Crystal record: RhNiAl2 (C2/m)

This crystal was derived from RhCuAl2 (C2/m; itself made from PtCu by substitution) by replacing Cu by Ni.

Method
Structure relaxed by PBEsol in a DFT program. Relaxed separately: the machine-learned potential PET-OMat-S.

Computing times, on virtual CPUs of a shared Intel Xeon (Granite Rapids) server
Method | k-points | One run
PBEsol | 15×15×9 | 3.7 min on 1 CPU
r2SCAN | 15×15×9 | 3.4 min on 1 CPU
PET-OMat-S | n/a | under 1 s on 1 CPU
One run is the wall time to compute the 4-atom cell from scratch, at fixed geometry with those k-points, plus any analysis of its bands, orbitals and charges, which differs between methods.

The density of states is a broadened average over interpolated bands, and can be 20% or more from the value at the Fermi level itself. The properties listed below are for a state with no moment on Ni. The Fermi velocity is from interpolated bands, which at times puts it 10 to 20% too low.

Properties
Property | PBEsol | PET-OMat-S
Formation energy (eV/atom) | −0.561 | −0.571
Volume per atom (Å³) | 13.03 | 13.47
Bulk modulus (GPa) | 171 | 148
Density of states at E_F (states/eV per atom) | 0.58 | n/a
Shear modulus (GPa) | 65 | 49
Debye temperature from elasticity (K) | 437 | 382
Highest phonon at Γ (cm⁻¹) | 384 | 359
Mean Fermi velocity (10⁵ m/s) | 4.3 | n/a

It has no band gap in PBEsol, and the states at the Fermi level are mainly Rh d and Ni d.

Stability
At 0 K, PBEsol finds no imaginary vibration at the zone centre, though PET-OMat-S finds a vibration that is very soft or unstable.

Structure
The crystal is monoclinic (C2/m). Its primitive cell in POSCAR format:
RhNiAl2
1.0
3.999 -1.4177 -0.1205
3.999 1.4177 -0.1205
-0.9225 0 4.6236
Al Ni Rh
2 1 1
Direct
0.2533 0.2533 0.7574
0.7467 0.7467 0.2426
0 0 0
0.5 0.5 0.5